Relaxed structures: CaIrGa4

Films of CaIrGa4 with (001) faces were cut to different thicknesses. Each has the bulk's composition, and bare surfaces. Indices refer to the conventional cell of the ordered crystal (Pmma). The in-plane lattice was held at the bulk's, and all atoms relaxed.

CaIrGa4 (Pmma), relaxed in PBEsol:
{"group": "Pmma", "cell": {"a": 7.816, "b": 4.0, "c": 6.897}, "sites": [["Ca", "2e", 0.25, 0, 0.3797], ["Ga", "2a", 0, 0, 0], ["Ga", "2f", 0.25, 0.5, 0.0583], ["Ga", "4j", 0.0628, 0.5, 0.6836], ["Ir", "2e", 0.25, 0, 0.8044]]}

The (001) surface of CaIrGa4 (Pmma), 6.9 Å film, relaxed in r2SCAN:
12
Lattice="7.8484 0 0 0 4.026 0 0 0 18.2374" pbc="T T F"
Ca 1.962 0 6.518
Ga 4.449 2.013 6.838
Ga 7.324 2.013 6.838
Ir 5.886 0 7.703
Ga 1.962 2.013 8.799
Ga 0 0 9.119
Ga 3.924 0 9.119
Ga 5.886 2.013 9.438
Ir 1.962 0 10.534
Ga 0.524 2.013 11.399
Ga 3.4 2.013 11.399
Ca 5.886 0 11.72

The (001) surface of CaIrGa4 (Pmma), 6.9 Å film, relaxed in PBEsol:
12
Lattice="7.8155 0 0 0 4 0 0 0 18.2374" pbc="T T F"
Ca 1.954 0 6.544
Ga 4.406 2 6.853
Ga 7.317 2 6.853
Ir 5.862 0 7.689
Ga 1.954 2 8.794
Ga 0 0 9.119
Ga 3.908 0 9.119
Ga 5.862 2 9.443
Ir 1.954 0 10.548
Ga 0.498 2 11.384
Ga 3.41 2 11.384
Ca 5.862 0 11.693

The (001) surface of CaIrGa4 (Pmma), 13.8 Å film, relaxed in r2SCAN:
24
Lattice="7.8484 0 0 0 4.026 0 0 0 25.1345" pbc="T T F"
Ca 1.962 0 6.504
Ga 4.458 2.013 6.839
Ga 7.315 2.013 6.839
Ir 5.886 0 7.688
Ga 1.962 2.013 8.729
Ga 3.933 0 9.068
Ga 7.84 0 9.068
Ga 5.886 2.013 9.464
Ir 1.962 0 10.429
Ga 0.479 2.013 11.273
Ga 3.445 2.013 11.273
Ca 5.886 0 11.766
Ca 1.962 0 13.368
Ga 4.404 2.013 13.862
Ga 7.369 2.013 13.862
Ir 5.886 0 14.705
Ga 1.962 2.013 15.67
Ga 0.009 0 16.067
Ga 3.915 0 16.067
Ga 5.886 2.013 16.405
Ir 1.962 0 17.447
Ga 0.533 2.013 18.295
Ga 3.391 2.013 18.295
Ca 5.886 0 18.631

The (001) surface of CaIrGa4 (Pmma), 13.8 Å film, relaxed in PBEsol:
24
Lattice="7.8155 0 0 0 4 0 0 0 25.1345" pbc="T T F"
Ca 1.954 0 6.538
Ga 4.415 2 6.856
Ga 7.309 2 6.856
Ir 5.862 0 7.691
Ga 1.954 2 8.741
Ga 0 0 9.076
Ga 3.908 0 9.076
Ga 5.862 2 9.47
Ir 1.954 0 10.463
Ga 0.476 2 11.294
Ga 3.432 2 11.294
Ca 5.862 0 11.753
Ca 1.954 0 13.381
Ga 4.384 2 13.841
Ga 7.34 2 13.841
Ir 5.862 0 14.672
Ga 1.954 2 15.664
Ga 0 0 16.058
Ga 3.907 0 16.058
Ga 5.862 2 16.394
Ir 1.954 0 17.443
Ga 0.507 2 18.279
Ga 3.401 2 18.279
Ca 5.862 0 18.596

The (001) surface of CaIrGa4 (Pmma), 20.7 Å film, relaxed in r2SCAN:
36
Lattice="7.8484 0 0 0 4.026 0 0 0 32.0316" pbc="T T F"
Ca 1.962 0 6.492
Ga 4.461 2.013 6.813
Ga 7.312 2.013 6.813
Ir 5.886 0 7.673
Ga 1.962 2.013 8.711
Ga 3.934 0 9.058
Ga 7.839 0 9.058
Ga 5.886 2.013 9.442
Ir 1.962 0 10.422
Ga 0.49 2.013 11.272
Ga 3.434 2.013 11.272
Ca 5.886 0 11.735
Ca 1.962 0 13.369
Ga 4.417 2.013 13.846
Ga 7.356 2.013 13.846
Ir 5.886 0 14.677
Ga 1.962 2.013 15.609
Ga 0 0 16.016
Ga 3.924 0 16.016
Ga 5.886 2.013 16.422
Ir 1.962 0 17.354
Ga 0.493 2.013 18.185
Ga 3.432 2.013 18.185
Ca 5.886 0 18.662
Ca 1.962 0 20.297
Ga 4.415 2.013 20.76
Ga 7.358 2.013 20.76
Ir 5.886 0 21.609
Ga 1.962 2.013 22.59
Ga 0.009 0 22.974
Ga 3.915 0 22.974
Ga 5.886 2.013 23.32
Ir 1.962 0 24.359
Ga 0.537 2.013 25.219
Ga 3.388 2.013 25.219
Ca 5.886 0 25.54

The (001) surface of CaIrGa4 (Pmma), 20.7 Å film, relaxed in PBEsol:
36
Lattice="7.8155 0 0 0 4 0 0 0 32.0316" pbc="T T F"
Ca 1.954 0 6.54
Ga 4.418 2 6.849
Ga 7.306 2 6.849
Ir 5.862 0 7.689
Ga 1.954 2 8.736
Ga 3.909 0 9.078
Ga 7.814 0 9.078
Ga 5.862 2 9.465
Ir 1.954 0 10.465
Ga 0.484 2 11.302
Ga 3.424 2 11.302
Ca 5.862 0 11.741
Ca 1.954 0 13.388
Ga 4.393 2 13.841
Ga 7.331 2 13.841
Ir 5.862 0 14.666
Ga 1.954 2 15.615
Ga 0 0 16.016
Ga 3.908 0 16.016
Ga 5.862 2 16.416
Ir 1.954 0 17.365
Ga 0.485 2 18.191
Ga 3.423 2 18.191
Ca 5.862 0 18.644
Ca 1.954 0 20.291
Ga 4.392 2 20.729
Ga 7.332 2 20.729
Ir 5.862 0 21.567
Ga 1.954 2 22.567
Ga 0.002 0 22.953
Ga 3.906 0 22.953
Ga 5.862 2 23.296
Ir 1.954 0 24.342
Ga 0.51 2 25.182
Ga 3.398 2 25.182
Ca 5.862 0 25.492
